Relaxed structures from a DFT study of Cr on La's site in La2O3 (P-3m1)

They can include metastable forms and reference structures, such as a clean host or a free molecule. Learned potentials proposed many of the starting structures, and made any amorphous part.

A periodic cell (CrLa23O36, atomic moments summing to 2.6 μB), relaxed in r2SCAN:
60
Lattice="7.8705 0 -6.1266 -3.9353 6.8161 -6.1266 3.9353 6.8161 6.1266" pbc="T T T"
O 3.975 9.104 -8.498
O 5.893 5.737 -8.395
O 1.931 5.729 -8.288
La 2.003 8.008 -7.766
La 3.932 4.555 -7.656
La 5.872 7.948 -7.627
O 5.711 3.643 -6.258
O 4.008 6.878 -6.176
O 5.849 10.136 -6.211
O 2.059 10.158 -6.183
O 1.931 3.437 -6.116
O 7.833 6.755 -6.074
O -0.096 6.793 -6.027
La -2.019 5.678 -4.658
La 0.036 9.032 -4.668
La 3.932 2.298 -4.6
La 1.9 5.631 -4.604
La 5.91 5.632 -4.631
La 3.945 9.05 -4.615
La 7.866 9.069 -4.601
La 5.922 12.564 -4.618
Cr 8.448 2.615 -4.297
O 5.808 1.145 -4.007
O 7.933 4.367 -3.999
O 1.974 7.894 -3.958
O -2.107 8.102 -4.034
O 3.966 11.344 -3.99
O 7.836 11.334 -3.964
O -0.049 4.517 -3.946
O 3.911 4.578 -3.917
O 5.905 7.916 -3.939
O -0.044 2.242 -2.174
O 5.932 5.635 -2.186
O 9.806 5.668 -2.239
O -0.006 9.008 -2.244
O 3.921 9.067 -2.158
O 7.869 9.056 -2.165
O 1.982 12.478 -2.224
O 3.867 2.298 -2.073
O 1.924 5.611 -2.098
La -0.005 11.334 -1.562
La 1.876 1.1 -1.457
La -0.105 4.489 -1.458
La 7.893 4.506 -1.474
La 3.963 4.58 -1.52
La 1.953 7.919 -1.526
La 5.914 7.933 -1.517
La 9.837 7.925 -1.463
La 3.936 11.348 -1.54
O 0.002 13.358 -0.169
O 3.928 6.788 -0.031
O 7.85 6.788 -0.04
O 1.922 10.216 -0.011
O 1.669 3.252 0.237
La 1.982 5.696 1.48
La 5.939 5.691 1.506
La 3.923 9.089 1.507
O 3.946 4.506 2.056
O 1.959 7.938 2.165
O 5.895 7.957 2.165

A periodic cell (CrLa23O36, charge +3), relaxed in HSE06:
60
Lattice="7.8705 0 -6.1266 -3.9353 6.8161 -6.1266 3.9353 6.8161 6.1266" pbc="T T T"
O 5.887 5.895 -8.498
O 1.918 5.855 -8.333
O 3.943 9.085 -8.332
La 3.93 4.599 -7.648
La 1.867 7.936 -7.341
La 5.971 7.87 -7.332
O 5.666 3.836 -6.248
O 7.619 13.211 -6.249
O 2.056 3.468 -6.091
O 7.735 6.696 -6.078
O 3.993 6.874 -6.112
O -0.032 6.997 -6.08
O 1.991 10.14 -6.115
O 5.826 10.244 -6.112
La 3.91 2.404 -4.736
La -2.067 5.591 -4.735
La 5.858 5.644 -4.599
La -0.005 9.145 -4.601
La 5.957 12.473 -4.6
La 1.914 5.656 -4.514
La 3.937 9.087 -4.497
La 7.923 9.054 -4.512
O 6.5 1.53 -4.314
O 7.911 3.827 -4.32
O -2.611 8.274 -4.33
O -0.088 4.537 -4.011
Cr 7.871 2.271 -3.87
O 3.898 4.584 -3.913
O 5.904 7.947 -3.931
O 1.966 7.955 -3.928
O 7.857 11.308 -3.913
O 3.94 11.36 -3.932
O 4.127 2.181 -2.371
O 9.663 5.557 -2.372
O 0.001 2.273 -2.158
O 6.082 5.635 -2.205
O -0.128 8.954 -2.206
O 1.892 5.674 -2.122
O 7.918 9.026 -2.121
O 3.937 9.088 -2.07
O 2.001 12.567 -2.12
La 2.047 1.26 -1.55
La -0.144 4.55 -1.551
La 9.908 7.82 -1.55
La 3.987 4.523 -1.522
La 1.938 7.933 -1.531
La 5.938 7.935 -1.531
La -0.042 11.326 -1.521
La 3.935 11.396 -1.533
La 7.909 4.641 -1.21
O 2.458 3.405 -0.12
O 3.948 6.708 0.034
O 8.045 6.755 0.046
O 1.87 10.268 0.034
La 2.097 5.635 1.392
La 3.936 9.087 1.494
La 5.909 5.741 1.614
O 2.02 7.877 2.118
O 5.943 8.032 2.118
O 3.992 4.555 2.215

A periodic cell (CrLa23O36, charge +2, net moment 1 μB), relaxed in HSE06:
60
Lattice="7.8705 0 -6.1266 -3.9353 6.8161 -6.1266 3.9353 6.8161 6.1266" pbc="T T T"
O 5.894 5.848 -8.46
O 1.913 5.844 -8.331
O 3.922 9.074 -8.239
La 3.925 4.582 -7.65
La 5.931 7.89 -7.414
La 1.889 7.959 -7.395
O 5.657 3.778 -6.265
O 7.667 13.242 -6.252
O 2.052 3.469 -6.104
O 7.739 6.681 -6.077
O 3.983 6.851 -6.118
O -0.045 6.995 -6.075
O 1.978 10.161 -6.119
O 5.835 10.247 -6.116
La 3.933 2.378 -4.707
La -2.061 5.646 -4.699
La 5.892 5.611 -4.604
La -0.045 9.137 -4.592
La 5.956 12.491 -4.612
La 1.925 5.665 -4.53
La 3.934 9.085 -4.523
La 7.902 9.054 -4.533
O 6.428 1.489 -4.167
O 7.935 3.927 -4.139
O -2.494 8.27 -4.146
O -0.076 4.542 -4.009
O 3.907 4.577 -3.919
O 5.896 7.934 -3.945
O 1.957 7.963 -3.94
O 7.857 11.315 -3.924
O 3.946 11.355 -3.938
Cr 7.86 2.255 -3.841
O 4.084 2.19 -2.339
O 9.71 5.6 -2.324
O -0.001 2.275 -2.163
O 6.07 5.648 -2.195
O -0.102 8.97 -2.178
O 1.899 5.682 -2.142
O 7.899 9.029 -2.146
O 3.935 9.088 -2.092
O 2.006 12.559 -2.14
La 2.03 1.243 -1.537
La -0.12 4.549 -1.536
La 3.973 4.535 -1.518
La 1.946 7.934 -1.536
La 5.926 7.934 -1.543
La 9.895 7.85 -1.537
La -0.018 11.344 -1.516
La 3.936 11.39 -1.537
La 7.918 4.593 -1.307
O 2.425 3.427 -0.14
O 3.95 6.711 0.011
O 1.883 10.276 0.021
O 8.048 6.775 0.055
La 2.044 5.607 1.433
La 3.931 9.089 1.497
La 5.913 5.726 1.591
O 2.003 7.886 2.109
O 5.932 8.019 2.115
O 3.982 4.553 2.212

A periodic cell (CrLa23O36, charge +1, net moment 2 μB), relaxed in HSE06:
60
Lattice="7.8705 0 -6.1266 -3.9353 6.8161 -6.1266 3.9353 6.8161 6.1266" pbc="T T T"
O 5.909 5.794 -8.432
O 1.907 5.806 -8.313
O 3.939 9.087 -8.194
La 3.928 4.565 -7.646
La 5.904 7.899 -7.496
La 1.927 7.979 -7.499
O 5.674 3.71 -6.27
O 7.721 13.28 -6.268
O 2.033 3.443 -6.134
O 7.786 6.663 -6.073
O 3.975 6.831 -6.129
O -0.089 6.965 -6.072
O 1.964 10.178 -6.13
O 5.87 10.249 -6.128
La 3.984 2.34 -4.678
La -2.05 5.688 -4.677
La 5.918 5.602 -4.611
La 1.941 5.668 -4.569
La -0.071 9.115 -4.613
La 3.936 9.087 -4.562
La 7.897 9.069 -4.569
La 5.964 12.545 -4.612
O -2.425 8.189 -4.056
O 6.336 1.413 -4.047
O 7.896 4.03 -4.049
O -0.059 4.543 -4.018
O 5.901 7.933 -3.963
O 1.956 7.963 -3.962
O 3.953 11.364 -3.963
Cr 7.871 2.272 -3.882
O 3.921 4.568 -3.933
O 7.859 11.333 -3.933
O 4.03 2.211 -2.303
O 9.739 5.626 -2.305
O 0.002 2.272 -2.173
O 1.912 5.687 -2.177
O 6.045 5.669 -2.185
O -0.079 8.972 -2.188
O 7.895 9.037 -2.177
O 2.001 12.544 -2.176
O 3.937 9.089 -2.132
La 2.012 1.212 -1.534
La -0.088 4.542 -1.534
La 3.958 4.541 -1.519
La 1.953 7.937 -1.544
La 5.926 7.948 -1.543
La 9.885 7.876 -1.535
La -0.013 11.342 -1.516
La 3.929 11.382 -1.544
La 7.917 4.567 -1.372
O 2.346 3.464 -0.138
O 3.941 6.743 -0.009
O 1.904 10.259 -0.008
O 8.046 6.821 0.055
La 2.007 5.602 1.448
La 3.937 9.086 1.492
La 5.909 5.71 1.557
O 1.998 7.899 2.109
O 5.936 8.001 2.112
O 3.968 4.544 2.196

A periodic cell (CrLa23O36, net moment 3 μB), relaxed in HSE06:
60
Lattice="7.8705 0 -6.1266 -3.9353 6.8161 -6.1266 3.9353 6.8161 6.1266" pbc="T T T"
O 5.924 5.739 -8.381
O 1.907 5.79 -8.329
O 3.98 9.064 -8.191
La 3.927 4.561 -7.642
La 1.943 7.988 -7.572
La 5.93 7.891 -7.55
O 5.659 3.632 -6.282
O 1.977 3.455 -6.176
O 1.968 10.203 -6.151
O 7.825 6.659 -6.078
O 3.945 6.806 -6.139
O -0.087 6.918 -6.082
O 5.905 10.253 -6.129
La 4.018 2.312 -4.636
La 5.925 5.585 -4.602
La -2.015 5.714 -4.639
La 1.951 5.674 -4.588
La -0.073 9.093 -4.602
La 3.944 9.09 -4.599
La 7.884 9.086 -4.588
La 5.962 12.579 -4.618
O 6.197 1.399 -3.995
O 7.823 4.163 -3.99
O -0.035 4.538 -3.994
O 5.902 7.93 -3.986
O 1.961 7.967 -3.977
O -2.223 8.086 -3.971
O 3.953 11.373 -3.989
Cr 7.921 2.244 -3.928
O 3.917 4.559 -3.926
O 7.864 11.353 -3.943
O 9.756 5.647 -2.262
O 3.979 2.228 -2.245
O -0.004 2.263 -2.172
O 1.925 5.694 -2.188
O 5.999 5.687 -2.163
O -0.031 9.002 -2.164
O 3.942 9.094 -2.181
O 7.874 9.051 -2.203
O 1.994 12.525 -2.196
La 1.983 1.18 -1.515
La -0.049 4.526 -1.511
La 3.934 4.543 -1.503
La 1.981 7.942 -1.538
La 9.858 7.915 -1.523
La 5.914 7.96 -1.544
La -0.01 11.356 -1.509
La 3.934 11.374 -1.55
La 7.894 4.546 -1.438
O 2.249 3.485 -0.125
O -0.084 13.343 -0.137
O 3.946 6.791 -0.037
O 8.025 6.856 0.046
O 1.945 10.231 -0.026
La 1.938 5.589 1.489
La 5.901 5.703 1.54
La 3.933 9.083 1.498
O 1.981 7.906 2.121
O 5.927 7.986 2.124
O 3.947 4.544 2.184

A periodic cell (CrLa23O36, charge -1, net moment 4 μB), relaxed in HSE06:
60
Lattice="7.8705 0 -6.1266 -3.9353 6.8161 -6.1266 3.9353 6.8161 6.1266" pbc="T T T"
O 3.964 6.961 -12.076
O 3.945 9.019 -8.504
O 1.929 5.717 -8.393
O 5.918 5.731 -8.36
La 3.933 4.577 -7.695
La 1.981 7.978 -7.694
La 5.901 7.983 -7.679
O 5.64 3.584 -6.32
O 1.931 3.478 -6.165
O 3.883 6.902 -6.213
O 2.043 10.168 -6.228
O 5.809 10.18 -6.198
O 0.031 6.824 -6.125
La 3.913 9.115 -4.657
La 5.862 12.503 -4.669
La 3.959 2.323 -4.642
La -1.949 5.678 -4.634
La 1.948 5.726 -4.628
La 5.925 5.66 -4.639
La -0.025 9.146 -4.644
La 7.868 9.065 -4.627
Cr 7.887 1.422 -4.268
O 5.923 1.162 -4.09
O 3.915 4.594 -3.972
O 7.916 4.755 -3.995
O -1.951 7.979 -4.046
O 1.943 7.999 -3.968
O 5.887 7.956 -4.005
O 3.892 11.396 -3.977
O 7.853 11.352 -4.048
O 0.011 4.561 -3.939
O 3.967 2.278 -2.231
O 1.948 5.745 -2.194
O 5.933 5.703 -2.195
O -0.013 9.148 -2.196
O 3.934 9.122 -2.209
O 7.847 9.09 -2.222
O -0.004 2.327 -2.136
O 9.885 5.742 -2.082
O 1.954 12.584 -2.124
La 7.878 4.496 -1.666
La 5.89 7.963 -1.556
La 0.004 4.584 -1.47
La 3.933 4.567 -1.545
La 1.963 7.995 -1.545
La 0.027 11.383 -1.525
La 3.938 11.393 -1.542
La 1.974 1.253 -1.444
La 9.839 8.062 -1.448
O 2.255 3.546 -0.172
O 0.012 6.893 -0.069
O 3.987 6.887 -0.003
O 7.81 6.904 0.041
O 1.987 10.251 -0.037
La 1.995 5.708 1.527
La 5.921 5.79 1.511
La 3.945 9.122 1.52
O 3.98 4.595 2.19
O 1.984 7.989 2.182
O 5.894 8.024 2.198

A periodic cell (CrLa23O36, charge -2, net moment 5 μB), relaxed in HSE06:
60
Lattice="7.8705 0 -6.1266 -3.9353 6.8161 -6.1266 3.9353 6.8161 6.1266" pbc="T T T"
O 1.926 5.687 -8.333
O 5.948 5.715 -8.296
O 3.938 9.084 -7.718
La 3.948 4.529 -7.642
La 1.931 7.918 -7.645
La 5.96 7.941 -7.64
O 5.612 3.514 -6.274
O 3.888 6.603 -6.081
O -0.07 6.829 -6.118
O 6.116 10.277 -6.083
La 3.941 9.085 -4.745
La 4.006 2.241 -4.586
La 5.883 5.588 -4.624
La 1.964 5.677 -4.625
La -1.974 5.766 -4.584
La 7.876 9.083 -4.623
La -0.06 9.153 -4.623
La 5.993 12.533 -4.622
O 5.879 7.928 -4.069
O 1.967 7.986 -4.072
O 3.973 11.348 -4.075
Cr 7.885 2.231 -4.008
O 5.976 1.171 -3.932
O 7.847 4.448 -3.927
O -0.02 4.534 -3.948
O 3.9 4.5 -3.927
O -2.014 8.013 -3.933
O 7.928 11.352 -3.935
O 3.939 9.093 -2.305
O 3.938 2.22 -2.165
O 1.929 5.732 -2.231
O 5.928 5.714 -2.202
O 9.784 5.698 -2.167
O 7.85 9.033 -2.231
O 0.025 9.051 -2.204
O 2.032 12.504 -2.23
O -0.003 2.272 -2.139
La 2.005 7.967 -1.574
La 5.877 7.971 -1.575
La 3.937 11.328 -1.574
La 1.934 1.125 -1.476
La 0.025 4.524 -1.477
La 3.913 4.546 -1.509
La 7.853 4.588 -1.518
La 9.844 7.98 -1.475
La 0.008 11.38 -1.516
O 0.057 13.334 -0.155
O 2.195 3.611 -0.15
O 3.974 6.909 -0.081
O 2.028 10.151 -0.075
O 5.813 10.215 -0.076
O 5.75 3.553 0.041
O 0.026 6.743 0.009
O 7.916 6.879 0.009
La 1.895 5.619 1.544
La 5.907 5.686 1.504
La 3.933 9.088 1.515
O 3.917 4.6 2.193
O 1.986 7.933 2.18
O 5.901 7.973 2.179

A periodic cell (CrLa23O36, charge -3, net moment 4 μB), relaxed in HSE06:
60
Lattice="7.8705 0 -6.1266 -3.9353 6.8161 -6.1266 3.9353 6.8161 6.1266" pbc="T T T"
Cr 3.941 8.13 -10.447
O 1.896 5.612 -8.361
O 6.063 5.751 -8.294
La 2.06 7.882 -7.786
La 5.827 7.995 -7.775
La 4.009 4.624 -7.691
O 3.895 9.236 -7.251
O 5.684 3.571 -6.313
O 3.871 6.575 -6.113
O -0.005 6.714 -6.14
O 6.219 10.357 -6.017
La 3.936 9.107 -4.778
La 1.956 5.696 -4.669
La -0.007 9.23 -4.656
La 3.922 2.277 -4.629
La 5.889 5.608 -4.637
La -1.926 5.707 -4.576
La 7.88 9.051 -4.638
La 6.026 12.418 -4.616
O 5.895 1.155 -4.154
O 5.864 7.945 -4.085
O 1.961 8.015 -4.09
O -1.955 8.058 -4.094
O 3.935 11.358 -4.081
O 3.9 4.504 -3.955
O 0.019 4.507 -3.924
O 8.004 11.276 -3.949
O 7.859 4.673 -3.835
O 1.954 5.768 -2.257
O 3.91 9.099 -2.258
O 4.003 2.222 -2.187
O 5.843 5.756 -2.227
O -0.011 9.099 -2.218
O 7.833 9.065 -2.202
O 2.002 12.522 -2.181
O 0.026 2.278 -2.087
O 9.818 5.761 -2.046
La 1.961 7.985 -1.582
La 5.864 8.001 -1.569
La 3.915 11.337 -1.557
La 0.074 4.547 -1.455
La 3.907 4.56 -1.526
La 7.807 4.712 -1.509
La 0.003 11.397 -1.469
La 1.995 1.146 -1.447
La 9.836 8.058 -1.425
O 2.183 3.625 -0.174
O 7.712 6.878 -0.056
O 2.017 10.174 -0.054
O 0.137 6.791 0.035
O 3.946 6.922 -0.003
O 5.815 10.192 -0.008
O 0.087 13.493 -0.041
O 5.592 3.717 0.111
La 5.865 5.719 1.511
La 3.939 9.086 1.538
La 1.902 5.696 1.585
O 2.002 7.973 2.25
O 5.893 8.001 2.236
O 3.876 4.632 2.275

A periodic cell (CrLa23O36, charge +3), relaxed in DD-RSH-CAM:
60
Lattice="7.8705 0 -6.1266 -3.9353 6.8161 -6.1266 3.9353 6.8161 6.1266" pbc="T T T"
O 5.885 5.893 -8.504
O 1.914 5.856 -8.334
O 3.942 9.086 -8.349
La 3.927 4.599 -7.655
La 1.862 7.939 -7.344
La 5.972 7.865 -7.337
O 5.65 3.864 -6.248
O 7.603 13.184 -6.249
O 2.068 3.471 -6.085
O 7.717 6.695 -6.083
O 3.995 6.883 -6.114
O -0.022 7.013 -6.084
O 1.998 10.134 -6.115
O 5.816 10.241 -6.113
La 3.912 2.415 -4.735
La -2.078 5.588 -4.734
La 5.849 5.648 -4.599
La 0.003 9.151 -4.6
La 5.959 12.463 -4.601
La 1.908 5.658 -4.5
La 7.922 9.046 -4.499
La 3.936 9.087 -4.496
O 6.519 1.538 -4.3
O 7.908 3.806 -4.305
O -2.628 8.286 -4.315
O -0.093 4.537 -4.011
Cr 7.871 2.271 -3.867
O 3.889 4.589 -3.911
O 1.97 7.953 -3.927
O 5.902 7.95 -3.928
O 7.857 11.296 -3.911
O 3.938 11.357 -3.928
O 4.128 2.184 -2.378
O 9.666 5.556 -2.379
O 0.002 2.272 -2.162
O 6.084 5.639 -2.205
O -0.125 8.952 -2.207
O 1.886 5.673 -2.118
O 7.92 9.021 -2.118
O 3.937 9.089 -2.071
O 2.005 12.572 -2.116
La 2.055 1.27 -1.554
La -0.156 4.551 -1.555
La 9.912 7.81 -1.555
La 3.988 4.525 -1.528
La 1.94 7.933 -1.542
La 5.935 7.937 -1.542
La -0.041 11.323 -1.528
La 3.935 11.394 -1.542
La 7.913 4.643 -1.214
O 2.489 3.405 -0.119
O 3.945 6.698 0.041
O 8.053 6.74 0.042
O 1.862 10.276 0.041
La 2.104 5.628 1.391
La 3.937 9.088 1.501
La 5.915 5.744 1.628
O 2.022 7.873 2.117
O 5.946 8.036 2.118
O 4 4.562 2.216

A periodic cell (CrLa23O36, charge +2, net moment 1 μB), relaxed in DD-RSH-CAM:
60
Lattice="7.8705 0 -6.1266 -3.9353 6.8161 -6.1266 3.9353 6.8161 6.1266" pbc="T T T"
O 5.893 5.846 -8.478
O 1.903 5.841 -8.33
O 3.922 9.07 -8.238
La 3.923 4.582 -7.651
La 5.935 7.882 -7.416
La 1.88 7.958 -7.402
O 5.652 3.797 -6.258
O 7.659 13.227 -6.241
O 2.058 3.472 -6.101
O 7.729 6.667 -6.076
O 3.988 6.856 -6.119
O -0.053 7.008 -6.077
O 1.978 10.152 -6.119
O 5.826 10.253 -6.115
La 3.93 2.394 -4.712
La -2.073 5.631 -4.706
La 5.889 5.616 -4.597
La -0.036 9.135 -4.588
La 5.949 12.485 -4.609
La 1.93 5.665 -4.524
La 3.935 9.085 -4.52
La 7.902 9.059 -4.529
O 6.443 1.508 -4.162
O 7.93 3.92 -4.118
O -2.502 8.281 -4.132
O -0.079 4.545 -4.015
O 3.904 4.58 -3.914
O 5.9 7.94 -3.937
O 1.962 7.958 -3.931
O 7.855 11.313 -3.919
O 3.937 11.355 -3.931
Cr 7.866 2.253 -3.827
O 4.081 2.191 -2.355
O 9.718 5.602 -2.336
O -0.002 2.274 -2.172
O 6.068 5.659 -2.19
O -0.095 8.961 -2.175
O 1.889 5.677 -2.142
O 7.909 9.024 -2.147
O 3.936 9.088 -2.09
O 2.006 12.568 -2.145
La 2.037 1.253 -1.554
La -0.134 4.549 -1.552
La 9.901 7.841 -1.55
La 3.97 4.536 -1.519
La 1.947 7.928 -1.535
La 5.931 7.939 -1.543
La -0.013 11.338 -1.516
La 3.929 11.392 -1.542
La 7.921 4.597 -1.321
O 2.44 3.42 -0.129
O 3.944 6.705 0.013
O 1.882 10.282 0.024
O 8.067 6.774 0.053
La 2.056 5.598 1.432
La 3.928 9.089 1.498
La 5.911 5.725 1.591
O 2.002 7.879 2.104
O 5.935 8.024 2.107
O 3.986 4.554 2.215

A periodic cell (CrLa23O36, charge +1, net moment 2 μB), relaxed in DD-RSH-CAM:
60
Lattice="7.8705 0 -6.1266 -3.9353 6.8161 -6.1266 3.9353 6.8161 6.1266" pbc="T T T"
O 5.908 5.796 -8.435
O 1.906 5.808 -8.314
O 3.939 9.087 -8.19
La 3.928 4.565 -7.649
La 5.905 7.898 -7.497
La 1.926 7.978 -7.5
O 5.667 3.719 -6.271
O 7.716 13.269 -6.269
O 2.035 3.443 -6.134
O 7.781 6.66 -6.074
O 3.977 6.832 -6.129
O -0.09 6.971 -6.072
O 1.963 10.176 -6.13
O 5.868 10.251 -6.128
La 3.985 2.342 -4.676
La -2.053 5.689 -4.675
La 5.918 5.6 -4.608
La 1.942 5.668 -4.565
La -0.073 9.117 -4.609
La 3.936 9.087 -4.562
La 7.896 9.07 -4.565
La 5.966 12.545 -4.608
O -2.435 8.195 -4.051
O 6.347 1.419 -4.042
O 7.894 4.018 -4.044
O -0.059 4.544 -4.015
O 5.901 7.934 -3.962
O 1.957 7.963 -3.962
O 3.952 11.363 -3.962
Cr 7.871 2.271 -3.862
O 3.919 4.568 -3.93
O 7.86 11.332 -3.93
O 4.033 2.211 -2.307
O 9.737 5.625 -2.309
O 0.002 2.272 -2.175
O 1.911 5.688 -2.18
O 6.048 5.67 -2.187
O -0.08 8.97 -2.189
O 7.894 9.036 -2.18
O 2.003 12.544 -2.179
O 3.937 9.089 -2.138
La 1.953 7.938 -1.551
La 3.931 11.381 -1.551
La 2.015 1.214 -1.54
La -0.091 4.544 -1.539
La 3.959 4.543 -1.523
La 5.924 7.946 -1.549
La 9.885 7.873 -1.541
La -0.012 11.341 -1.519
La 7.917 4.568 -1.373
O 2.358 3.466 -0.139
O 3.939 6.74 -0.009
O 1.903 10.262 -0.008
O 8.053 6.819 0.054
La 2.006 5.6 1.45
La 3.938 9.086 1.495
La 5.909 5.71 1.561
O 1.998 7.899 2.11
O 5.936 8.001 2.114
O 3.969 4.547 2.199

A periodic cell (CrLa23O36, net moment 3 μB), relaxed in DD-RSH-CAM:
60
Lattice="7.8705 0 -6.1266 -3.9353 6.8161 -6.1266 3.9353 6.8161 6.1266" pbc="T T T"
O 5.923 5.742 -8.383
O 1.906 5.79 -8.33
O 3.976 9.066 -8.192
La 3.928 4.56 -7.644
La 5.926 7.893 -7.554
La 1.944 7.988 -7.575
O 5.653 3.638 -6.282
O 1.977 3.455 -6.176
O 1.968 10.202 -6.15
O 7.822 6.655 -6.078
O 3.945 6.805 -6.139
O -0.089 6.921 -6.081
O 5.905 10.253 -6.128
La 4.021 2.311 -4.631
La 5.926 5.584 -4.598
La -2.016 5.715 -4.635
La 1.953 5.673 -4.583
La -0.074 9.094 -4.598
La 3.943 9.089 -4.596
La 7.884 9.087 -4.583
La 5.962 12.576 -4.614
O 6.199 1.396 -3.988
O 7.825 4.162 -3.984
O -0.035 4.538 -3.993
O 5.902 7.93 -3.985
O 1.961 7.966 -3.976
O -2.229 8.09 -3.969
O 3.951 11.371 -3.988
Cr 7.912 2.249 -3.923
O 3.918 4.558 -3.923
O 7.865 11.352 -3.939
O 9.756 5.645 -2.265
O 3.982 2.228 -2.246
O -0.004 2.264 -2.171
O 1.927 5.695 -2.19
O 6.001 5.688 -2.165
O -0.032 9 -2.166
O 3.942 9.094 -2.185
O 7.874 9.051 -2.205
O 1.994 12.525 -2.197
La 5.914 7.959 -1.551
La 3.935 11.373 -1.556
La 1.988 1.18 -1.523
La -0.05 4.53 -1.52
La 3.935 4.543 -1.506
La 1.981 7.943 -1.546
La 9.857 7.911 -1.532
La -0.01 11.355 -1.512
La 7.894 4.545 -1.441
O 2.258 3.488 -0.125
O -0.088 13.334 -0.137
O 3.947 6.791 -0.038
O 8.03 6.856 0.046
O 1.944 10.23 -0.026
La 1.94 5.59 1.492
La 5.9 5.702 1.546
La 3.933 9.084 1.504
O 1.981 7.907 2.122
O 5.927 7.986 2.125
O 3.947 4.545 2.188

A periodic cell (CrLa23O36, charge -1, net moment 4 μB), relaxed in DD-RSH-CAM:
60
Lattice="7.8705 0 -6.1266 -3.9353 6.8161 -6.1266 3.9353 6.8161 6.1266" pbc="T T T"
O 3.966 6.96 -12.078
O 3.945 9.021 -8.501
O 1.926 5.717 -8.391
O 5.919 5.727 -8.358
La 3.933 4.567 -7.701
La 1.983 7.979 -7.699
La 5.903 7.985 -7.685
O 5.637 3.582 -6.314
O 1.921 3.479 -6.165
O 3.88 6.898 -6.206
O 2.044 10.166 -6.229
O 5.814 10.184 -6.197
O 0.031 6.826 -6.128
La 3.914 9.118 -4.657
La 5.864 12.508 -4.659
La 3.959 2.32 -4.636
La -1.945 5.685 -4.629
La 1.947 5.725 -4.619
La 5.923 5.661 -4.627
La -0.025 9.145 -4.636
La 7.864 9.064 -4.62
Cr 7.887 1.44 -4.279
O 5.922 1.161 -4.079
O 3.915 4.593 -3.972
O 7.914 4.756 -3.989
O -1.95 7.981 -4.039
O 1.944 7.999 -3.969
O 5.884 7.951 -4.005
O 3.896 11.397 -3.978
O 7.856 11.354 -4.048
O 0.01 4.56 -3.933
O 3.965 2.275 -2.234
O 1.944 5.74 -2.194
O 5.932 5.702 -2.192
O 3.932 9.121 -2.213
O 7.852 9.083 -2.226
O -0.01 9.152 -2.198
O -0.004 2.327 -2.137
O 9.888 5.744 -2.086
O 1.952 12.586 -2.13
La 7.881 4.497 -1.669
La 3.93 4.561 -1.554
La 1.961 7.991 -1.553
La 5.892 7.965 -1.562
La 1.974 1.249 -1.457
La 0.001 4.583 -1.482
La 9.84 8.059 -1.457
La 0.028 11.385 -1.538
La 3.935 11.395 -1.549
O 2.261 3.542 -0.168
O 0.011 6.89 -0.072
O 3.992 6.89 -0.003
O 7.812 6.91 0.045
O 1.984 10.252 -0.038
La 1.995 5.709 1.532
La 5.924 5.789 1.52
La 3.943 9.124 1.524
O 3.979 4.596 2.187
O 1.983 7.987 2.185
O 5.892 8.024 2.2

A periodic cell (CrLa23O36, charge -2, net moment 5 μB), relaxed in DD-RSH-CAM:
60
Lattice="7.8705 0 -6.1266 -3.9353 6.8161 -6.1266 3.9353 6.8161 6.1266" pbc="T T T"
O 1.927 5.681 -8.335
O 5.948 5.715 -8.294
La 1.933 7.912 -7.652
La 5.961 7.945 -7.65
O 3.938 9.084 -7.72
La 3.952 4.534 -7.637
O 5.607 3.508 -6.265
O 3.881 6.597 -6.073
O -0.065 6.825 -6.125
O 6.125 10.273 -6.077
La 3.94 9.087 -4.748
La 4.004 2.235 -4.583
La 5.878 5.59 -4.622
La 1.967 5.674 -4.62
La -1.965 5.761 -4.582
La 7.878 9.091 -4.618
La -0.056 9.152 -4.622
La 5.991 12.522 -4.622
Cr 7.882 2.239 -4.061
O 5.877 7.931 -4.072
O 1.97 7.987 -4.074
O 3.969 11.347 -4.077
O 5.959 1.151 -3.919
O -0.016 4.53 -3.941
O 3.899 4.496 -3.922
O 7.848 4.481 -3.915
O -1.998 8.001 -3.923
O 7.931 11.356 -3.927
O 3.938 9.091 -2.313
O 3.94 2.22 -2.163
O 1.934 5.732 -2.233
O 5.921 5.716 -2.205
O 9.789 5.697 -2.163
O 7.846 9.038 -2.232
O 0.027 9.053 -2.207
O 2.029 12.501 -2.233
O -0.002 2.272 -2.133
La 2.005 7.972 -1.58
La 5.872 7.97 -1.581
La 3.938 11.323 -1.581
La 1.944 1.12 -1.486
La 0.027 4.534 -1.486
La 3.914 4.54 -1.508
La 7.848 4.59 -1.528
La 9.833 7.977 -1.486
La 0.007 11.378 -1.509
O 2.194 3.62 -0.139
O 3.975 6.917 -0.082
O 2.036 10.143 -0.074
O 5.804 10.212 -0.075
O 0.065 13.331 -0.145
O 5.746 3.564 0.048
O 0.024 6.75 0.004
O 7.911 6.876 0.004
La 1.894 5.633 1.547
La 5.899 5.686 1.507
La 3.933 9.086 1.518
O 3.912 4.599 2.201
O 1.986 7.939 2.186
O 5.901 7.973 2.185
